Orthorhombic AuCu2GeTe4 from first principles

AuCu2GeTe4 was modelled from AuCu2GeTe4 (I-42m) by rearranging the Cu and Au atoms into a pattern of space group Aem2.

How was it computed?
The geometry is from r2SCAN (VASP, 500 eV cutoff) under symmetry constraints. Single-point runs followed with the hybrid HSE06 (VASP). Values from PBEsol (Quantum ESPRESSO) follow a separate relaxation.

Computing times, on virtual CPUs of a shared Intel Xeon server
Method | k-points | One run
r2SCAN (VASP) | 4×4×4 | not given
r2SCAN (GPAW) | 4×4×4 | 4.9 min on 8 CPUs
PBEsol (Quantum ESPRESSO) | 4×4×4 | not given
TASK (VASP) | 4×4×4 | not given
HSE06 (VASP) | 4×4×4 | not given
One run is the wall time to compute the 16-atom cell from scratch, at fixed geometry with those k-points, plus any analysis of its bands, orbitals and charges, which differs between methods. HSE06 (VASP) takes its exact exchange from every second k-point along each axis.

HSE06 tends to make a metal's bands too wide and its moments too large, so a GGA is often nearer to measurement. The density of states is a broadened average over interpolated bands, and can be 20% or more from the value at the Fermi level itself. The k-mesh alone can make changes of about 3% in the density of states, so its trend here is hardly resolved.

Where are the atoms?
The crystal is orthorhombic, Aem2 (No. 39), with a = 8.462 Å, b = 8.473 Å, c = 12.238 Å. Its sites are Cu 4a (0, 0, 0.4981), 4c (0.240, 1/4, 0.7501); Au 4b (1/2, 0, 0.0016); Ge 4c (0.243, 1/4, 0.2498); Te 8d (0.238, 0.007, 0.6258), 4c (0.004, 1/4, 0.8831), 4c (0.508, 1/4, 0.3657).

What does the calculation predict?
Property | Method and value
Formation energy (eV/atom) | r2SCAN gives −0.112, PBEsol gives −0.014
Volume per atom (Å³) | r2SCAN gives 27.42, PBEsol gives 27.04
Density of states within 0.4 eV of E_F (states/eV per atom) | r2SCAN gives 0.40, HSE06 gives 0.31, PBEsol gives 0.40

It has no band gap in r2SCAN, and the states at the Fermi level are mainly Te p and Cu d. It has none in HSE06 either.

What is known of its stability?
At 0 K, the machine-learned potential SevenNet-0 finds no imaginary vibration at the zone centre. In r2SCAN another ordering, of space group Fmm2, lies 5 meV/atom lower.